Relaxed structures: FeAlF6

One point defect at a time was put into FeAlF6: Al vacancy; Fe vacancy; Al interstitial. The perfect cell has 48 atoms. Its lattice was held, and the atoms relaxed.

FeAlF6 (P-31c), spin-polarized, relaxed in r2SCAN:
{"group": "P-31c", "cell": {"a": 4.799, "c": 8.83}, "sites": [["Al", "2b", 0, 0, 0], ["F", "12i", 0.0333, 0.3227, 0.6188], ["Fe", "2d", "1/3", "2/3", 0.75]]}

FeAlF6 (P-31c), spin-polarized, relaxed in PBEsol:
{"group": "P-31c", "cell": {"a": 4.842, "c": 8.847}, "sites": [["Al", "2b", 0, 0, 0], ["F", "12i", 0.0385, 0.3239, 0.6187], ["Fe", "2d", "1/3", "2/3", 0.75]]}

A neutral Al vacancy in FeAlF6 (P-31c), 48-atom cell, spin-polarized, relaxed in r2SCAN:
{"group": "R-3", "cell": {"a": 8.313, "c": 26.489}, "sites": [["Al", "3b", 0, 0, 0.5], ["Al", "6c", 0, 0, 0.1664], ["Al", "6c", 0, 0, 0.3321], ["F", "18f", 0.0769, 0.2039, 0.4599], ["F", "18f", 0.0818, 0.2042, 0.7945], ["F", "18f", 0.0838, 0.8799, 0.6277], ["F", "18f", 0.0866, 0.2064, 0.1273], ["F", "18f", 0.0915, 0.8856, 0.2924], ["F", "18f", 0.0997, 0.8691, 0.9547], ["Fe", "18f", 0.0011, 0.6715, 0.9177]]}

A neutral Al vacancy in FeAlF6 (P-31c), 48-atom cell, spin-polarized, relaxed in PBEsol:
{"group": "R-3", "cell": {"a": 8.387, "c": 26.541}, "sites": [["Al", "3b", 0, 0, 0.5], ["Al", "6c", 0, 0, 0.1661], ["Al", "6c", 0, 0, 0.3319], ["F", "18f", 0.0743, 0.2028, 0.4599], ["F", "18f", 0.0784, 0.203, 0.7947], ["F", "18f", 0.0807, 0.8777, 0.6279], ["F", "18f", 0.0841, 0.2059, 0.1272], ["F", "18f", 0.0911, 0.8859, 0.2922], ["F", "18f", 0.0982, 0.8651, 0.9542], ["Fe", "18f", 0.001, 0.6699, 0.9175]]}

A neutral Fe vacancy in FeAlF6 (P-31c), 48-atom cell, spin-polarized, relaxed in r2SCAN:
{"group": "R32", "cell": {"a": 8.313, "c": 26.489}, "sites": [["Al", "18f", 0.0014, 0.6716, 0.7479], ["F", "18f", 0.0707, 0.8516, 0.0345], ["F", "18f", 0.0752, 0.5396, 0.214], ["F", "18f", 0.0821, 0.5488, 0.8758], ["F", "18f", 0.0856, 0.5473, 0.5452], ["F", "18f", 0.0859, 0.8785, 0.7113], ["F", "18f", 0.093, 0.8749, 0.377], ["Fe", "6c", 0, 0, 0.3346], ["Fe", "9e", 0, 0.3354, 0.5]]}

A neutral Fe vacancy in FeAlF6 (P-31c), 48-atom cell, spin-polarized, relaxed in PBEsol:
{"group": "R32", "cell": {"a": 8.387, "c": 26.541}, "sites": [["Al", "18f", 0.0001, 0.6653, 0.7509], ["F", "18f", 0.076, 0.8716, 0.2079], ["F", "18f", 0.077, 0.5399, 0.0442], ["F", "18f", 0.0813, 0.5449, 0.3786], ["F", "18f", 0.0817, 0.8538, 0.543], ["F", "18f", 0.0835, 0.5479, 0.7089], ["F", "18f", 0.0943, 0.8863, 0.8771], ["Fe", "6c", 0, 0, 0.1654], ["Fe", "9d", 0, 0.3327, 0]]}

A neutral Al interstitial in FeAlF6 (P-31c), 48-atom cell, spin-polarized, relaxed in r2SCAN:
{"group": "R32", "cell": {"a": 8.313, "c": 26.489}, "sites": [["Al", "3b", 0, 0, 0.5], ["Al", "18f", 0.0009, 0.3395, 0.0811], ["F", "18f", 0.0831, 0.5395, 0.8779], ["F", "18f", 0.0857, 0.2345, 0.8774], ["F", "18f", 0.0899, 0.2185, 0.7108], ["F", "18f", 0.0917, 0.2153, 0.3772], ["F", "18f", 0.0967, 0.2261, 0.044], ["F", "18f", 0.0987, 0.2071, 0.5396], ["Fe", "3a", 0, 0, 0], ["Fe", "6c", 0, 0, 0.332], ["Fe", "9e", 0, 0.6357, 0.5]]}

A neutral Al interstitial in FeAlF6 (P-31c), 48-atom cell, spin-polarized, relaxed in PBEsol:
{"group": "R32", "cell": {"a": 8.387, "c": 26.541}, "sites": [["Al", "3a", 0, 0, 0], ["Al", "18f", 0.0001, 0.34, 0.4191], ["F", "18f", 0.0808, 0.5397, 0.3773], ["F", "18f", 0.0877, 0.2161, 0.2111], ["F", "18f", 0.0901, 0.2393, 0.3771], ["F", "18f", 0.0905, 0.2146, 0.8775], ["F", "18f", 0.0933, 0.2242, 0.5445], ["F", "18f", 0.0993, 0.2076, 0.0394], ["Fe", "3b", 0, 0, 0.5], ["Fe", "6c", 0, 0, 0.1677], ["Fe", "9d", 0, 0.6368, 0]]}
